IrRuCuAl3 (P4mm)

This crystal was built from IrRhCuAl3 (P4mm; itself made from IrAl by substitution) by replacing Rh by Ru.

How was it computed?
The geometry is from PBE (VASP, 500 eV cutoff) under symmetry constraints. Values from the machine-learned potential SevenNet-0 follow a separate relaxation.

Computing times, on virtual CPUs of a shared server
Method | k-points | One run
PBE (VASP) | 12×12×4 | 88 s on 1 CPU
r2SCAN (VASP) | 12×12×4 | 7.6 min on 1 CPU
SevenNet-0 | n/a | under 1 s on 1 CPU
One run is the wall time to compute the 6-atom cell from scratch, at fixed geometry with those k-points, plus any analysis of its bands, orbitals and charges, which differs between methods.

The plasma energy is the unscreened one, from the bands' slopes on the Fermi surface, which was sampled on a fine grid of its own, and not on the k-mesh. It is not the plasmon's energy, which is shifted by transitions between bands. Among metals that have been measured, Drude fits to optical data mostly come within 10% of such values for simple and noble metals. They are up to about 40% lower for transition metals and their compounds, and lower still for strongly correlated ones. The mean over directions is a root mean square. Spin-orbit coupling can matter with Ir: in tests on metals with 5d elements, it lowered the plasma energy by 5% typically and 17% at most. The product ρλ of resistivity and mean free path follows from the Fermi surface alone, which was sampled on a fine grid of its own, and not on the k-mesh. It assumes one mean free path λ for all electrons, and gives neither ρ nor λ by itself. The smaller it is, the less resistivity a thin film's or wire's surfaces add. As a guide to real films it is rough: among metals that have been measured, fits to resistivity against thickness match it for some, and are larger for most, at times tenfold. The mean over directions is a harmonic one. Spin-orbit coupling can matter with Ir: in tests on W and Pt, it raised ρλ by 10 to 25%.

Where are the atoms?
data_IrRuCuAl3
_symmetry_space_group_name_H-M 'P4mm'
_symmetry_Int_Tables_number 99
_cell_length_a 3.014
_cell_length_b 3.014
_cell_length_c 8.94
_cell_angle_alpha 90
_cell_angle_beta 90
_cell_angle_gamma 90
loop_
_atom_site_label
_atom_site_fract_x
_atom_site_fract_y
_atom_site_fract_z
Al1 0 0 0.9915
Al2 0 0 0.672
Al3 0 0 0.3345
Cu1 0.5 0.5 0.5034
Ru1 0.5 0.5 0.8286
Ir1 0.5 0.5 0.17

What does the calculation predict?
Property | Method and value
Formation energy (eV/atom) | PBE gives −0.647, SevenNet-0 gives −0.702
Volume per atom (Å³) | PBE gives 13.54, SevenNet-0 gives 13.54
Drude plasma energy (mean over directions), in eV | PBE gives 4.75
Resistivity times mean free path, ρλ (mean over directions), in 10⁻¹⁶ Ω m² | PBE gives 14.3

It has no band gap in PBE.

What is known of its stability?
At 0 K, SevenNet-0 finds a vibration that is very soft or unstable.